Relaxed structures: Nb3Ir

Biaxial strain was applied to Nb3Ir in the (001) plane. Positive strain is tensile. The atoms and the rest of the lattice relaxed, so that the only stress is the imposed one.

Nb3Ir (Pm-3n), relaxed in vdW-DF3-opt1 (Quantum ESPRESSO):
{"group": "Pm-3n", "cell": {"a": 5.126}, "sites": [["Ir", "2a", 0, 0, 0], ["Nb", "6c", 0, 0.5, 0.25]]}

Nb3Ir (Pm-3n), -0.5% biaxial strain in the (001) plane, relaxed in r2SCAN (our DFT code):
{"group": "P4_2/mmc", "cell": {"a": 5.124, "c": 5.164}, "sites": [["Ir", "2c", 0, 0.5, 0], ["Nb", "2e", 0, 0, 0.25], ["Nb", "4k", 0.2499, 0.5, 0.5]]}

Nb3Ir (Pm-3n), -0.5% biaxial strain in the (001) plane, relaxed in PBEsol (our DFT code):
{"group": "P4_2/mmc", "cell": {"a": 5.087, "c": 5.128}, "sites": [["Ir", "2c", 0, 0.5, 0], ["Nb", "2e", 0, 0, 0.25], ["Nb", "4k", 0.2499, 0.5, 0.5]]}

Nb3Ir (Pm-3n), -0.5% biaxial strain in the (001) plane, relaxed in AM05 (VASP):
{"group": "P4_2/mmc", "cell": {"a": 5.098, "c": 5.138}, "sites": [["Ir", "2c", 0, 0.5, 0], ["Nb", "2e", 0, 0, 0.25], ["Nb", "4k", 0.2499, 0.5, 0.5]]}

Nb3Ir (Pm-3n), -0.5% biaxial strain in the (001) plane, relaxed in vdW-DF3-opt1 (Quantum ESPRESSO):
{"group": "P4_2/mmc", "cell": {"a": 5.1, "c": 5.141}, "sites": [["Ir", "2c", 0, 0.5, 0], ["Nb", "2e", 0, 0, 0.25], ["Nb", "4k", 0.2499, 0.5, 0.5]]}

Nb3Ir (Pm-3n), -0.5% biaxial strain in the (001) plane, relaxed in r2SCAN+SOC (our DFT code):
{"group": "P4_2/mmc", "cell": {"a": 5.124, "c": 5.164}, "sites": [["Ir", "2c", 0, 0.5, 0], ["Nb", "2e", 0, 0, 0.25], ["Nb", "4k", 0.2499, 0.5, 0.5]]}

Nb3Ir (Pm-3n), -0.5% biaxial strain in the (001) plane, relaxed in HSE06 (our DFT code):
{"group": "P4_2/mmc", "cell": {"a": 5.103, "c": 5.142}, "sites": [["Ir", "2c", 0, 0.5, 0], ["Nb", "2e", 0, 0, 0.25], ["Nb", "4k", 0.25, 0.5, 0.5]]}

Nb3Ir (Pm-3n), +0.5% biaxial strain in the (001) plane, relaxed in r2SCAN (our DFT code):
{"group": "P4_2/mmc", "cell": {"a": 5.176, "c": 5.136}, "sites": [["Ir", "2c", 0, 0.5, 0], ["Nb", "2e", 0, 0, 0.25], ["Nb", "4k", 0.25, 0.5, 0.5]]}

Nb3Ir (Pm-3n), +0.5% biaxial strain in the (001) plane, relaxed in PBEsol (our DFT code):
{"group": "P4_2/mmc", "cell": {"a": 5.139, "c": 5.098}, "sites": [["Ir", "2c", 0, 0.5, 0], ["Nb", "2e", 0, 0, 0.25], ["Nb", "4k", 0.2501, 0.5, 0.5]]}

Nb3Ir (Pm-3n), +0.5% biaxial strain in the (001) plane, relaxed in AM05 (VASP):
{"group": "P4_2/mmc", "cell": {"a": 5.149, "c": 5.11}, "sites": [["Ir", "2c", 0, 0.5, 0], ["Nb", "2e", 0, 0, 0.25], ["Nb", "4k", 0.2501, 0.5, 0.5]]}

Nb3Ir (Pm-3n), +0.5% biaxial strain in the (001) plane, relaxed in vdW-DF3-opt1 (Quantum ESPRESSO):
{"group": "P4_2/mmc", "cell": {"a": 5.151, "c": 5.111}, "sites": [["Ir", "2c", 0, 0.5, 0], ["Nb", "2e", 0, 0, 0.25], ["Nb", "4k", 0.2501, 0.5, 0.5]]}

Nb3Ir (Pm-3n), +0.5% biaxial strain in the (001) plane, relaxed in r2SCAN+SOC (our DFT code):
{"group": "P4_2/mmc", "cell": {"a": 5.176, "c": 5.136}, "sites": [["Ir", "2c", 0, 0.5, 0], ["Nb", "2e", 0, 0, 0.25], ["Nb", "4k", 0.25, 0.5, 0.5]]}

Nb3Ir (Pm-3n), +0.5% biaxial strain in the (001) plane, relaxed in HSE06 (our DFT code):
{"group": "P4_2/mmc", "cell": {"a": 5.154, "c": 5.114}, "sites": [["Ir", "2c", 0, 0.5, 0], ["Nb", "2e", 0, 0, 0.25], ["Nb", "4k", 0.25, 0.5, 0.5]]}

Nb3Ir (Pm-3n), +1% biaxial strain in the (001) plane, relaxed in r2SCAN (our DFT code):
{"group": "P4_2/mmc", "cell": {"a": 5.201, "c": 5.122}, "sites": [["Ir", "2c", 0, 0.5, 0], ["Nb", "2e", 0, 0, 0.25], ["Nb", "4k", 0.2501, 0.5, 0.5]]}

Nb3Ir (Pm-3n), +1% biaxial strain in the (001) plane, relaxed in PBEsol (our DFT code):
{"group": "P4_2/mmc", "cell": {"a": 5.164, "c": 5.084}, "sites": [["Ir", "2c", 0, 0.5, 0], ["Nb", "2e", 0, 0, 0.25], ["Nb", "4k", 0.2501, 0.5, 0.5]]}

Nb3Ir (Pm-3n), +1% biaxial strain in the (001) plane, relaxed in AM05 (VASP):
{"group": "P4_2/mmc", "cell": {"a": 5.175, "c": 5.096}, "sites": [["Ir", "2c", 0, 0.5, 0], ["Nb", "2e", 0, 0, 0.25], ["Nb", "4k", 0.2501, 0.5, 0.5]]}

Nb3Ir (Pm-3n), +1% biaxial strain in the (001) plane, relaxed in vdW-DF3-opt1 (Quantum ESPRESSO):
{"group": "P4_2/mmc", "cell": {"a": 5.177, "c": 5.096}, "sites": [["Ir", "2c", 0, 0.5, 0], ["Nb", "2e", 0, 0, 0.25], ["Nb", "4k", 0.2501, 0.5, 0.5]]}

Nb3Ir (Pm-3n), +1% biaxial strain in the (001) plane, relaxed in r2SCAN+SOC (our DFT code):
{"group": "P4_2/mmc", "cell": {"a": 5.201, "c": 5.122}, "sites": [["Ir", "2c", 0, 0.5, 0], ["Nb", "2e", 0, 0, 0.25], ["Nb", "4k", 0.2501, 0.5, 0.5]]}

Nb3Ir (Pm-3n), +1% biaxial strain in the (001) plane, relaxed in HSE06 (our DFT code):
{"group": "P4_2/mmc", "cell": {"a": 5.179, "c": 5.101}, "sites": [["Ir", "2c", 0, 0.5, 0], ["Nb", "2e", 0, 0, 0.25], ["Nb", "4k", 0.25, 0.5, 0.5]]}

Nb3Ir (Pm-3n), +1% biaxial strain in the (001) plane, relaxed in LDA (SIESTA):
{"group": "P4_2/mmc", "cell": {"a": 5.138, "c": 5.058}, "sites": [["Ir", "2c", 0, 0.5, 0], ["Nb", "2e", 0, 0, 0.25], ["Nb", "4k", 0.2501, 0.5, 0.5]]}

Nb3Ir (Pm-3n), +1% biaxial strain in the (001) plane, other dimensions held, relaxed in r2SCAN (our DFT code):
{"group": "P4_2/mmc", "cell": {"a": 5.201, "c": 5.15}, "sites": [["Ir", "2c", 0, 0.5, 0], ["Nb", "2e", 0, 0, 0.25], ["Nb", "4k", 0.25, 0.5, 0.5]]}

Nb3Ir (Pm-3n), +1% biaxial strain in the (001) plane, other dimensions held, relaxed in PBEsol (our DFT code):
{"group": "P4_2/mmc", "cell": {"a": 5.164, "c": 5.113}, "sites": [["Ir", "2c", 0, 0.5, 0], ["Nb", "2e", 0, 0, 0.25], ["Nb", "4k", 0.2501, 0.5, 0.5]]}

Nb3Ir (Pm-3n), +1% biaxial strain in the (001) plane, other dimensions held, relaxed in AM05 (VASP):
{"group": "P4_2/mmc", "cell": {"a": 5.175, "c": 5.124}, "sites": [["Ir", "2c", 0, 0.5, 0], ["Nb", "2e", 0, 0, 0.25], ["Nb", "4k", 0.2501, 0.5, 0.5]]}

Nb3Ir (Pm-3n), +1% biaxial strain in the (001) plane, other dimensions held, relaxed in vdW-DF3-opt1 (Quantum ESPRESSO):
{"group": "P4_2/mmc", "cell": {"a": 5.177, "c": 5.126}, "sites": [["Ir", "2c", 0, 0.5, 0], ["Nb", "2e", 0, 0, 0.25], ["Nb", "4k", 0.2501, 0.5, 0.5]]}

Nb3Ir (Pm-3n), +1% biaxial strain in the (001) plane, other dimensions held, relaxed in r2SCAN+SOC (our DFT code):
{"group": "P4_2/mmc", "cell": {"a": 5.201, "c": 5.15}, "sites": [["Ir", "2c", 0, 0.5, 0], ["Nb", "2e", 0, 0, 0.25], ["Nb", "4k", 0.25, 0.5, 0.5]]}

Nb3Ir (Pm-3n), +1% biaxial strain in the (001) plane, other dimensions held, relaxed in HSE06 (our DFT code):
{"group": "P4_2/mmc", "cell": {"a": 5.179, "c": 5.128}, "sites": [["Ir", "2c", 0, 0.5, 0], ["Nb", "2e", 0, 0, 0.25], ["Nb", "4k", 0.25, 0.5, 0.5]]}
